Relaxed structures: TaSe2

The amount of P in strained TaSe2 was varied, by putting it in place of one Se atom in cells of 27, 12 and 6 atoms. In each cell the atoms and the lattice normal to the strained plane relaxed.

TaSe2 (P-3m1), under -2.25% of biaxial strain in the (0001) plane, relaxed in PBE+D3(BJ) (VASP):
{"group": "P-3m1", "cell": {"a": 3.361, "c": 6.226}, "sites": [["Se", "2d", "1/3", "2/3", 0.2739], ["Ta", "1a", 0, 0, 0]]}

TaSe2 (P-3m1), under -2.25% of biaxial strain in the (0001) plane, relaxed in LDA (Quantum ESPRESSO):
{"group": "P-3m1", "cell": {"a": 3.361, "c": 6.117}, "sites": [["Se", "2d", "1/3", "2/3", 0.2725], ["Ta", "1a", 0, 0, 0]]}

TaSe2 (P-3m1), under -2.25% of biaxial strain in the (0001) plane, relaxed in r2SCAN+rVV10 (VASP):
{"group": "P-3m1", "cell": {"a": 3.361, "c": 6.47}, "sites": [["Se", "2d", "1/3", "2/3", 0.2618], ["Ta", "1a", 0, 0, 0]]}

TaSe2 (P-3m1), under -2.25% of biaxial strain in the (0001) plane, relaxed in rev-vdW-DF2 (CP2K):
{"group": "P-3m1", "cell": {"a": 3.361, "c": 6.502}, "sites": [["Se", "2d", "1/3", "2/3", 0.2641], ["Ta", "1a", 0, 0, 0]]}

P substituting for Se in TaSe2 (P-3m1), under -2.25% of biaxial strain in the (0001) plane, 5.56% P, relaxed in PBE+D3(BJ) (VASP):
{"group": "R3m", "cell": {"a": 10.082, "c": 18.511}, "sites": [["P", "3a", 0, 0, 0.3582], ["Se", "3a", 0, 0, 0.0206], ["Se", "3a", 0, 0, 0.6851], ["Se", "9b", 0.1099, 0.555, 0.2034], ["Se", "9b", 0.1106, 0.2212, 0.8701], ["Se", "9b", 0.111, 0.222, 0.2021], ["Se", "18c", 0.0001, 0.3319, 0.3522], ["Ta", "9b", 0.2159, 0.108, 0.4437], ["Ta", "9b", 0.2201, 0.4403, 0.7776], ["Ta", "9b", 0.2211, 0.1106, 0.7774]]}

P substituting for Se in TaSe2 (P-3m1), under -2.25% of biaxial strain in the (0001) plane, 5.56% P, relaxed in rev-vdW-DF2 (CP2K) (doubtful: the cells may differ in a second way, such as a distortion that only some of them made, so their differences needn't come from the stated change):
{"group": "R3m", "cell": {"a": 10.082, "c": 19.448}, "sites": [["P", "3a", 0, 0, 0.3625], ["Se", "3a", 0, 0, 0.0351], ["Se", "3a", 0, 0, 0.6816], ["Se", "9b", 0.1068, 0.5534, 0.1971], ["Se", "9b", 0.1087, 0.2174, 0.8729], ["Se", "9b", 0.1098, 0.2196, 0.1946], ["Se", "18c", 0.0013, 0.338, 0.0219], ["Ta", "9b", 0.2035, 0.1018, 0.7777], ["Ta", "9b", 0.208, 0.416, 0.7771], ["Ta", "9b", 0.2171, 0.1086, 0.4437]]}

P substituting for Se in TaSe2 (P-3m1), under -2.25% of biaxial strain in the (0001) plane, 12.5% P, relaxed in PBE+D3(BJ) (VASP):
{"group": "P3m1", "cell": {"a": 6.722, "c": 6.107}, "sites": [["P", "1b", "1/3", "2/3", 0.2627], ["Se", "1a", 0, 0, 0.7309], ["Se", "3d", 0.0013, 0.5007, 0.7197], ["Se", "3d", 0.3343, 0.1672, 0.2785], ["Ta", "1c", "2/3", "1/3", 0.9984], ["Ta", "3d", 0.1713, 0.3426, 0.0044]]}

P substituting for Se in TaSe2 (P-3m1), under -2.25% of biaxial strain in the (0001) plane, 12.5% P, relaxed in rev-vdW-DF2 (CP2K):
{"group": "P3m1", "cell": {"a": 6.722, "c": 6.38}, "sites": [["P", "1b", "1/3", "2/3", 0.2507], ["Se", "1a", 0, 0, 0.7399], ["Se", "3d", 0.0005, 0.5002, 0.7302], ["Se", "3d", 0.3341, 0.167, 0.269], ["Ta", "1c", "2/3", "1/3", 0.9998], ["Ta", "3d", 0.1713, 0.3427, 0.004]]}

P substituting for Se in TaSe2 (P-3m1), under -2.25% of biaxial strain in the (0001) plane, 25% P, relaxed in PBE+D3(BJ) (VASP):
6
Lattice="1.6804 -2.9105 0 1.6804 2.9105 0 0 0 11.939" pbc="T T T"
Ta 0 0 0.124
Se 1.68 0.97 1.84
P 1.68 -0.97 4.245
Ta 0 0 5.768
Se 1.68 0.97 7.511
Se 1.68 -0.97 10.361

P substituting for Se in TaSe2 (P-3m1), under -2.25% of biaxial strain in the (0001) plane, 25% P, relaxed in LDA (Quantum ESPRESSO):
6
Lattice="1.6804 -2.9105 0 1.6804 2.9105 0 0 0 11.747" pbc="T T T"
Ta 0 0 0.108
Se 1.68 0.97 1.788
P 1.68 -0.97 4.199
Ta 0 0 5.687
Se 1.68 0.97 7.392
Se 1.68 -0.97 10.193

P substituting for Se in TaSe2 (P-3m1), under -2.25% of biaxial strain in the (0001) plane, 25% P, relaxed in r2SCAN+rVV10 (VASP):
6
Lattice="1.6804 -2.9105 0 1.6804 2.9105 0 0 0 12.445" pbc="T T T"
Ta 0 0 0.137
Se 1.68 0.97 1.832
P 1.68 -0.97 4.508
Ta 0 0 6.002
Se 1.68 0.97 7.746
Se 1.68 -0.97 10.888

P substituting for Se in TaSe2 (P-3m1), under -2.25% of biaxial strain in the (0001) plane, 25% P, relaxed in rev-vdW-DF2 (CP2K):
6
Lattice="1.6804 -2.9105 0 1.6804 2.9105 0 0 0 12.4655" pbc="T T T"
Ta 0 0 0.143
Se 1.68 0.97 1.864
P 1.68 -0.97 4.489
Ta 0 0 6.007
Se 1.68 0.97 7.77
Se 1.68 -0.97 10.891
